Relaxed structures: HgZnSeTe

In HgZnSeTe, one Zn atom in 8 (next to 2 Se and 2 Te) was replaced by Al, Cu or Ag. All runs used one cell of 32 atoms, in which the atoms and the lattice relaxed.

HgZnSeTe (P1), relaxed in r2SCAN:
32
Lattice="-7.1558 -6.5103 -0.0365 -5.8931 2.171 -7.4461 8.4187 -2.1694 -7.3713" pbc="T T T"
Zn 0.52 -2.167 -13.959
Te 1.308 0.003 -12.661
Zn -3.245 -6.507 -12.185
Zn -3.245 -2.167 -12.185
Te -2.752 -4.337 -10.763
Te -2.752 0.003 -10.764
Te 4.404 -2.167 -10.726
Hg 0.009 -4.343 -10.174
Hg 0.008 -0.003 -10.175
Se 0.518 -6.512 -8.656
Se -6.637 -4.341 -8.693
Se 0.518 -2.171 -8.657
Hg -4.004 -4.34 -8.233
Hg 3.152 -2.17 -8.196
Hg -4.004 0 -8.233
Se -10.348 -4.339 -6.881
Se -3.192 -6.51 -6.844
Se 3.964 -4.34 -6.807
Se -3.192 -2.169 -6.844
Zn -7.899 -4.338 -6.587
Zn -0.743 -2.168 -6.55
Zn -0.743 -6.508 -6.55
Te 0.045 -4.338 -5.251
Te -7.111 -2.168 -5.289
Te 0.045 0.002 -5.252
Zn -4.508 -6.508 -4.776
Zn -4.508 -2.168 -4.776
Te -4.015 -4.338 -3.355
Hg -1.254 -4.344 -2.765
Hg -1.254 -0.004 -2.766
Se -0.744 -2.172 -1.248
Hg -5.267 -4.341 -0.824

HgZnSeTe (P1), relaxed in PBEsol:
32
Lattice="-7.1125 -6.4492 -0.0363 -5.8577 2.1508 -7.3927 8.3686 -2.15 -7.3189" pbc="T T T"
Zn 0.515 -2.148 -13.86
Te 1.298 0.003 -12.561
Zn -3.228 -6.447 -12.104
Zn -3.228 -2.147 -12.105
Te -2.732 -4.297 -10.687
Te 4.381 -2.147 -10.65
Te -2.732 0.003 -10.687
Hg 0.004 -4.303 -10.091
Hg 0.003 -0.003 -10.091
Se 0.523 -6.451 -8.595
Se -6.59 -4.301 -8.632
Se 0.523 -2.152 -8.595
Hg -3.976 -4.301 -8.177
Hg -3.977 -0.001 -8.177
Hg 3.136 -2.151 -8.141
Se -3.174 -6.449 -6.804
Se -10.287 -4.299 -6.841
Se 3.939 -4.3 -6.767
Se -3.174 -2.149 -6.804
Zn -0.74 -6.448 -6.504
Zn -7.853 -4.297 -6.541
Zn -0.741 -2.148 -6.504
Te 0.043 -4.298 -5.205
Te -7.07 -2.147 -5.242
Te 0.043 0.002 -5.205
Zn -4.483 -6.447 -4.749
Zn -4.483 -2.147 -4.749
Te -3.987 -4.297 -3.331
Hg -1.252 -4.303 -2.735
Hg -1.252 -0.004 -2.735
Se -0.733 -2.152 -1.239
Hg -5.232 -4.301 -0.821

HgZnSeTe (started in P1), relaxed in HSE06:
{"group": "Cm", "cell": {"a": 14.363, "b": 4.354, "c": 7.524, "beta": 99.51}, "sites": [["Hg", "2a", 0.1228, 0.5, 0.8912], ["Hg", "2a", 0.3796, 0.5, 0.6301], ["Se", "2a", 0.1944, 0, 0.0765], ["Se", "2a", 0.4341, 0, 0.831], ["Te", "2a", 0.1809, 0.5, 0.5515], ["Te", "2a", 0.44, 0.5, 0.2942], ["Zn", "2a", 0.1282, 0, 0.359], ["Zn", "2a", 0.3699, 0, 0.1166]]}

Al substituting for Zn (next to 2 Se and 2 Te) in HgZnSeTe (P1), 1 in 8, relaxed in r2SCAN:
32
Lattice="-7.1552 -6.5518 -0.0582 -5.915 2.1851 -7.5251 8.3848 -2.1712 -7.3942" pbc="T T T"
Zn 0.473 -2.158 -14.071
Te 1.278 0.009 -12.756
Zn -3.27 -6.539 -12.278
Zn -3.308 -2.157 -12.3
Te -2.839 -4.343 -10.882
Te -2.801 0.031 -10.913
Te 4.32 -2.181 -10.826
Hg -0.034 -0.056 -10.255
Hg -0.108 -4.392 -10.153
Se -6.69 -4.362 -8.755
Se 0.498 -6.553 -8.688
Se 0.488 -2.186 -8.714
Hg -3.973 -0.056 -8.356
Hg -3.972 -4.385 -8.287
Hg 3.143 -2.189 -8.242
Se -10.309 -4.364 -6.976
Se -3.21 -6.561 -6.909
Se -3.22 -2.184 -6.904
Se 3.945 -4.348 -6.828
Al -7.905 -4.36 -6.686
Zn -0.763 -6.544 -6.579
Zn -0.776 -2.188 -6.62
Te 0.005 -4.35 -5.286
Te -7.161 -2.194 -5.333
Te -0.003 0.022 -5.284
Zn -4.518 -6.521 -4.848
Zn -4.522 -2.201 -4.835
Te -4.031 -4.364 -3.423
Hg -1.268 -4.295 -2.765
Hg -1.329 0.012 -2.719
Se -0.723 -2.16 -1.241
Hg -5.229 -4.303 -0.869

Al substituting for Zn (next to 2 Se and 2 Te) in HgZnSeTe (P1), 1 in 8, relaxed in PBEsol:
32
Lattice="-7.1041 -6.5048 -0.0469 -5.8631 2.1711 -7.4444 8.3342 -2.1536 -7.3319" pbc="T T T"
Zn 0.486 -2.135 -13.933
Te 1.279 0.014 -12.624
Zn -3.269 -2.141 -12.174
Zn -3.237 -6.487 -12.147
Te -2.799 -4.308 -10.766
Te -2.766 0.033 -10.798
Te 4.31 -2.16 -10.721
Hg -0.088 -4.358 -10.057
Hg -0.031 -0.05 -10.145
Se -6.615 -4.33 -8.683
Se 0.511 -6.502 -8.606
Se 0.502 -2.17 -8.635
Hg -3.938 -0.046 -8.264
Hg -3.936 -4.35 -8.198
Hg 3.13 -2.173 -8.166
Se -10.25 -4.331 -6.905
Se -3.182 -6.513 -6.846
Se 3.919 -4.316 -6.775
Se -3.191 -2.166 -6.842
Al -7.839 -4.327 -6.61
Zn -0.76 -2.175 -6.553
Zn -0.75 -6.495 -6.51
Te -7.099 -2.164 -5.262
Te 0.009 -4.318 -5.225
Te 0.006 0.012 -5.223
Zn -4.476 -6.474 -4.793
Zn -4.479 -2.18 -4.781
Te -3.998 -4.33 -3.38
Hg -1.264 -4.271 -2.727
Hg -1.31 0.014 -2.69
Se -0.712 -2.144 -1.235
Hg -5.191 -4.284 -0.847

Al substituting for Zn (next to 2 Se and 2 Te) in HgZnSeTe (P1), 1 in 8, relaxed in HSE06:
32
Lattice="-7.1756 -6.574 -0.0591 -5.9381 2.1981 -7.5118 8.4208 -2.1929 -7.3862" pbc="T T T"
Zn 0.478 -2.173 -14.059
Te 1.279 0 -12.717
Zn -3.274 -6.576 -12.254
Zn -3.316 -2.174 -12.278
Te -2.827 -4.37 -10.851
Te -2.8 0.028 -10.881
Te 4.359 -2.209 -10.801
Hg -0.046 -0.05 -10.222
Hg -0.099 -4.415 -10.132
Se 0.528 -6.585 -8.693
Se -6.702 -4.375 -8.75
Se 0.509 -2.2 -8.725
Hg -3.991 -4.401 -8.275
Hg -3.99 -0.041 -8.334
Hg 3.153 -2.198 -8.234
Se -10.337 -4.374 -6.982
Se -3.224 -6.588 -6.923
Se -3.24 -2.193 -6.922
Se 3.955 -4.371 -6.844
Al -7.928 -4.377 -6.676
Zn -0.758 -6.576 -6.575
Zn -0.776 -2.202 -6.62
Te 0.004 -4.371 -5.261
Te -7.195 -2.213 -5.322
Te -0.012 0.028 -5.272
Zn -4.528 -6.55 -4.842
Zn -4.537 -2.214 -4.831
Te -4.031 -4.384 -3.405
Hg -1.279 -4.315 -2.747
Hg -1.332 0.017 -2.704
Se -0.705 -2.167 -1.259
Hg -5.247 -4.318 -0.861

Cu substituting for Zn (next to 2 Se and 2 Te) in HgZnSeTe (P1), 1 in 8, relaxed in r2SCAN:
32
Lattice="-7.1474 -6.473 -0.0425 -5.8861 2.1518 -7.4628 8.3813 -2.1336 -7.3613" pbc="T T T"
Zn 0.487 -2.167 -13.963
Te 1.275 0.01 -12.661
Zn -3.267 -6.457 -12.217
Zn -3.252 -2.147 -12.205
Te -2.747 -4.304 -10.778
Te -2.764 0.007 -10.763
Te 4.375 -2.132 -10.722
Hg 0.035 -4.275 -10.206
Hg -0.004 0.074 -10.159
Se 0.48 -6.454 -8.672
Se 0.498 -2.126 -8.657
Se -6.661 -4.303 -8.635
Hg -4.031 -4.294 -8.272
Hg 3.13 -2.141 -8.192
Hg -4.022 0.05 -8.217
Se -10.282 -4.323 -6.876
Se -3.2 -2.146 -6.855
Se -3.213 -6.449 -6.846
Se 3.93 -4.314 -6.814
Zn -0.768 -6.457 -6.565
Cu -7.899 -4.313 -6.583
Zn -0.757 -2.117 -6.542
Te 0.032 -4.295 -5.252
Te -7.109 -2.215 -5.333
Te 0.028 0.065 -5.281
Zn -4.537 -6.464 -4.776
Zn -4.527 -2.15 -4.792
Te -4.014 -4.306 -3.35
Hg -1.249 -4.374 -2.759
Hg -1.229 -0.031 -2.803
Se -0.756 -2.172 -1.251
Hg -5.277 -4.393 -0.818

Cu substituting for Zn (next to 2 Se and 2 Te) in HgZnSeTe (P1), 1 in 8, relaxed in PBEsol:
32
Lattice="-7.0935 -6.4228 -0.0394 -5.837 2.133 -7.3932 8.3194 -2.1154 -7.2991" pbc="T T T"
Zn 0.494 -2.151 -13.834
Te 1.271 0.009 -12.544
Zn -3.236 -6.406 -12.114
Zn -3.222 -2.131 -12.096
Te -2.723 -4.272 -10.68
Te -2.736 0.005 -10.664
Te 4.346 -2.114 -10.629
Hg 0.029 -4.243 -10.109
Hg -0.002 0.07 -10.061
Se 0.487 -6.402 -8.6
Se -6.607 -4.271 -8.552
Se 0.503 -2.11 -8.584
Hg -3.998 -4.263 -8.194
Hg 3.11 -2.123 -8.12
Hg -3.983 0.046 -8.141
Se -3.189 -6.399 -6.791
Se -10.19 -4.291 -6.819
Se 3.902 -4.279 -6.764
Se -3.175 -2.132 -6.8
Zn -0.758 -6.406 -6.505
Cu -7.836 -4.28 -6.523
Zn -0.746 -2.1 -6.478
Te -7.058 -2.207 -5.282
Te 0.032 -4.263 -5.199
Te 0.025 0.072 -5.234
Zn -4.505 -6.415 -4.733
Zn -4.495 -2.134 -4.749
Te -3.982 -4.273 -3.319
Hg -1.226 -0.027 -2.771
Hg -1.244 -4.336 -2.725
Se -0.744 -2.154 -1.245
Hg -5.232 -4.354 -0.807

Cu substituting for Zn (next to 2 Se and 2 Te) in HgZnSeTe (P1), 1 in 8, relaxed in HSE06:
32
Lattice="-7.1791 -6.4889 -0.022 -5.8958 2.1624 -7.4294 8.4581 -2.1591 -7.3824" pbc="T T T"
Zn 0.537 -2.191 -13.952
Te 1.311 -0.004 -12.627
Zn -3.244 -6.486 -12.194
Zn -3.223 -2.16 -12.172
Te -2.704 -4.327 -10.743
Te 4.455 -2.159 -10.717
Te -2.728 0.005 -10.723
Hg 0.074 -4.302 -10.19
Hg 0.033 0.058 -10.13
Se 0.539 -6.486 -8.674
Se 0.552 -2.147 -8.657
Se -6.643 -4.322 -8.617
Hg -4.023 -4.313 -8.262
Hg 3.188 -2.157 -8.206
Hg -4.006 0.047 -8.197
Se -3.208 -6.475 -6.85
Se -3.201 -2.158 -6.855
Se -10.347 -4.327 -6.845
Se 3.968 -4.337 -6.836
Zn -0.743 -6.485 -6.564
Cu -7.935 -4.327 -6.564
Zn -0.738 -2.131 -6.541
Te -7.131 -2.221 -5.283
Te 0.043 0.058 -5.255
Te 0.047 -4.317 -5.222
Zn -4.533 -6.488 -4.763
Zn -4.527 -2.163 -4.773
Te -4.002 -4.325 -3.321
Hg -1.228 -0.02 -2.787
Hg -1.241 -4.38 -2.732
Se -0.739 -2.174 -1.255
Hg -5.293 -4.391 -0.809

Ag substituting for Zn (next to 2 Se and 2 Te) in HgZnSeTe (P1), 1 in 8, relaxed in r2SCAN:
32
Lattice="-7.2006 -6.5087 -0.0369 -5.9227 2.1622 -7.4789 8.4481 -2.1435 -7.3884" pbc="T T T"
Zn 0.49 -2.158 -14.007
Te 1.254 0.022 -12.704
Zn -3.348 -6.489 -12.242
Zn -3.26 -2.158 -12.245
Te -2.74 -4.328 -10.833
Te -2.749 -0.022 -10.771
Te 4.443 -2.113 -10.747
Hg 0.028 -4.265 -10.213
Hg 0.015 0.05 -10.181
Se -6.599 -4.326 -8.769
Se 0.466 -6.464 -8.705
Se 0.527 -2.126 -8.659
Hg -3.991 -4.31 -8.303
Hg -4.106 0.003 -8.273
Hg 3.175 -2.149 -8.225
Se -3.229 -6.482 -6.858
Se -10.557 -4.356 -6.934
Se -3.2 -2.153 -6.87
Se 3.962 -4.335 -6.844
Zn -0.776 -6.488 -6.591
Zn -0.751 -2.15 -6.556
Ag -7.994 -4.337 -6.546
Te 0.052 -4.333 -5.288
Te -7.095 -2.098 -5.261
Te 0.087 -0.061 -5.198
Zn -4.525 -6.528 -4.765
Zn -4.505 -2.137 -4.786
Te -4.038 -4.33 -3.365
Hg -1.263 -4.411 -2.815
Hg -1.234 -0.029 -2.756
Se -0.804 -2.222 -1.262
Hg -5.347 -4.377 -0.852

Ag substituting for Zn (next to 2 Se and 2 Te) in HgZnSeTe (P1), 1 in 8, relaxed in PBEsol:
32
Lattice="-7.1423 -6.4558 -0.0341 -5.871 2.1433 -7.4115 8.3812 -2.1248 -7.3272" pbc="T T T"
Zn 0.493 -2.144 -13.883
Te 1.253 0.02 -12.592
Zn -3.31 -6.436 -12.139
Zn -3.232 -2.139 -12.138
Te -2.716 -4.293 -10.736
Te 4.408 -2.097 -10.655
Te -2.724 -0.02 -10.676
Hg 0.022 -4.232 -10.115
Hg 0.015 0.046 -10.093
Se -6.553 -4.292 -8.684
Se 0.473 -6.413 -8.634
Se 0.529 -2.108 -8.589
Hg -3.964 -4.279 -8.231
Hg 3.151 -2.13 -8.152
Hg -4.059 0.004 -8.194
Se -10.44 -4.32 -6.873
Se -3.204 -6.428 -6.807
Se 3.929 -4.3 -6.795
Se -3.178 -2.139 -6.819
Zn -0.767 -6.434 -6.532
Ag -7.912 -4.303 -6.489
Zn -0.744 -2.13 -6.496
Te 0.05 -4.296 -5.237
Te -7.044 -2.093 -5.212
Te 0.081 -0.05 -5.154
Zn -4.49 -6.473 -4.724
Zn -4.471 -2.122 -4.745
Te -4.005 -4.295 -3.333
Hg -1.258 -4.367 -2.782
Hg -1.233 -0.029 -2.726
Se -0.787 -2.202 -1.255
Hg -5.299 -4.34 -0.837

Ag substituting for Zn (next to 2 Se and 2 Te) in HgZnSeTe (P1), 1 in 8, relaxed in HSE06:
32
Lattice="-7.2301 -6.5241 -0.0181 -5.9295 2.1695 -7.4518 8.5167 -2.1647 -7.4125" pbc="T T T"
Zn 0.535 -2.18 -14.009
Te 1.292 0.007 -12.68
Zn -3.32 -6.517 -12.227
Zn -3.235 -2.171 -12.223
Te -2.699 -4.35 -10.805
Te 4.508 -2.141 -10.746
Te -2.721 -0.022 -10.743
Hg 0.066 -4.291 -10.201
Hg 0.044 0.036 -10.168
Se -6.593 -4.347 -8.753
Se 0.522 -6.497 -8.712
Se 0.573 -2.144 -8.667
Hg -3.992 -4.332 -8.305
Hg -4.079 0.006 -8.252
Hg 3.222 -2.162 -8.239
Se -3.226 -6.506 -6.87
Se -10.591 -4.362 -6.904
Se 3.992 -4.356 -6.871
Se -3.207 -2.169 -6.877
Zn -0.754 -6.513 -6.595
Zn -0.738 -2.162 -6.562
Ag -8.008 -4.353 -6.531
Te 0.061 -4.352 -5.261
Te -7.118 -2.109 -5.218
Te 0.096 -0.066 -5.179
Zn -4.522 -6.544 -4.759
Zn -4.506 -2.154 -4.773
Te -4.026 -4.348 -3.337
Hg -1.255 -4.409 -2.784
Hg -1.24 -0.021 -2.746
Se -0.779 -2.218 -1.265
Hg -5.36 -4.384 -0.839
